Relaxed structures: MnO2

In MnO2, the spins of the Mn atoms were started parallel, alternating in sign from one plane of Mn to the next, or absent. The atoms, the lattice and the sizes of the moments relaxed in each state.

MnO2 (Fd-3m), spins ferromagnetic, relaxed in PBEsol (VASP):
{"group": "Fd-3m", "origin": 2, "cell": {"a": 8.02}, "sites": [["Mn", "16d", 0, 0, 0.5], ["O", "32e", 0.0139, 0.0139, 0.7361]]}

MnO2 (started in Fd-3m), spins alternating (001) planes, relaxed in PBEsol (VASP):
{"group": "I4_1/amd", "origin": 2, "cell": {"a": 5.67, "c": 7.926}, "sites": [["Mn", "8c", 0, 0, 0], ["O", "16h", 0, 0.0283, 0.7618]]}

MnO2 (Fd-3m), no spin, relaxed in PBEsol (VASP):
{"group": "Fd-3m", "origin": 2, "cell": {"a": 7.899}, "sites": [["Mn", "16d", 0, 0, 0.5], ["O", "32e", 0.0143, 0.0143, 0.7357]]}
